Relaxed structures: CdSn4Te5

Films of CdSn4Te5 with (100) faces were cut to different thicknesses. Each has the bulk's composition, and bare surfaces. Indices refer to the conventional cell of the ordered crystal (I4). On the cubic axes of the simpler crystal in which Cd and Sn aren't told apart, (100) is of the type {310}. The in-plane lattice was held at the bulk's, and all atoms relaxed.

The (100) surface of CdSn4Te5 (I4/m), 4.9 Å film, relaxed in PBEsol:
10
Lattice="9.8373 0 0 0 6.2382 0 0 0 17.0718" pbc="T T F"
Te 9.031 0.261 6.474
Sn 9.026 3.222 6.74
Te 2.086 3.354 7.685
Sn 1.95 0.193 7.954
Te 4.919 0.023 8.536
Cd 4.919 2.925 8.536
Sn 7.887 0.193 9.118
Te 7.752 3.354 9.387
Sn 0.812 3.222 10.331
Te 0.806 0.261 10.598

The (100) surface of CdSn4Te5 (I4/m), 9.8 Å film, relaxed in PBEsol:
20
Lattice="9.8373 0 0 0 6.2382 0 0 0 21.9904" pbc="T T F"
Te 8.953 0.215 6.559
Sn 9.089 3.215 6.769
Sn 1.895 0.144 7.609
Te 2.109 3.345 7.595
Te 4.952 0.087 8.468
Cd 4.825 2.972 8.791
Sn 7.829 0.164 9.301
Te 7.711 3.334 9.384
Te 1.025 0.239 10.465
Sn 0.959 3.291 10.61
Sn 3.96 0.172 11.381
Te 3.893 3.358 11.525
Te 7.045 0.215 12.606
Sn 6.927 3.283 12.69
Cd 0.093 6.091 13.199
Te 9.804 3.206 13.523
Te 2.81 0.226 14.396
Sn 3.023 3.263 14.382
Sn 5.667 0.096 15.221
Te 5.803 3.334 15.431

The (100) surface of CdSn4Te5 (I4/m), 14.8 Å film, relaxed in PBEsol:
30
Lattice="9.8373 0 0 0 6.2382 0 0 0 26.909" pbc="T T F"
Te 8.993 0.211 6.596
Sn 9.137 3.171 6.692
Te 2.147 3.343 7.576
Sn 1.9 0.17 7.709
Te 4.998 0.079 8.475
Cd 4.85 2.965 8.825
Te 7.777 3.329 9.33
Sn 7.872 0.173 9.395
Sn 1.043 3.296 10.466
Te 1.022 0.218 10.565
Sn 4.034 0.149 11.387
Te 3.955 3.326 11.558
Sn 6.974 3.235 12.427
Te 7.011 0.196 12.514
Cd 0 0.031 13.455
Te 0 3.264 13.455
Te 2.826 0.196 14.395
Sn 2.863 3.235 14.482
Te 5.882 3.326 15.351
Sn 5.803 0.149 15.522
Te 8.815 0.218 16.344
Sn 8.794 3.296 16.443
Sn 1.965 0.173 17.514
Te 2.061 3.329 17.579
Cd 4.987 2.965 18.084
Te 4.839 0.079 18.434
Sn 7.937 0.17 19.2
Te 7.69 3.343 19.333
Sn 0.7 3.171 20.217
Te 0.845 0.211 20.313

The (100) surface of CdSn4Te5 (I4/m), 19.7 Å film, relaxed in PBEsol:
40
Lattice="9.8373 0 0 0 6.2382 0 0 0 31.8276" pbc="T T F"
Te 8.99 0.197 6.558
Sn 9.129 3.2 6.733
Te 2.15 3.324 7.569
Sn 1.905 0.16 7.683
Te 5.013 0.084 8.406
Cd 4.872 2.972 8.838
Sn 7.897 0.16 9.325
Te 7.79 3.314 9.378
Te 1.031 0.196 10.542
Sn 1.074 3.285 10.491
Sn 4.055 0.125 11.281
Te 3.977 3.303 11.55
Te 7.025 0.184 12.487
Sn 6.96 3.263 12.547
Cd 9.835 0.069 13.462
Te 0.042 3.263 13.456
Te 2.882 0.179 14.33
Sn 2.908 3.269 14.568
Sn 5.881 0.162 15.355
Te 5.887 3.304 15.472
Te 8.869 0.185 16.356
Sn 8.875 3.281 16.472
Sn 2.011 0.149 17.259
Te 2.037 3.298 17.498
Te 4.877 0.144 18.372
Cd 4.921 3.188 18.366
Sn 7.796 0.144 19.281
Te 7.731 3.304 19.34
Te 0.942 0.184 20.278
Sn 0.863 3.244 20.546
Sn 3.845 0.166 21.337
Te 3.888 3.315 21.286
Te 6.966 0.195 22.449
Sn 6.859 3.279 22.502
Cd 0.046 6.091 22.99
Te 9.743 3.203 23.422
Sn 3.013 3.279 24.145
Te 2.769 0.205 24.258
Sn 5.627 0.081 25.094
Te 5.766 3.316 25.27
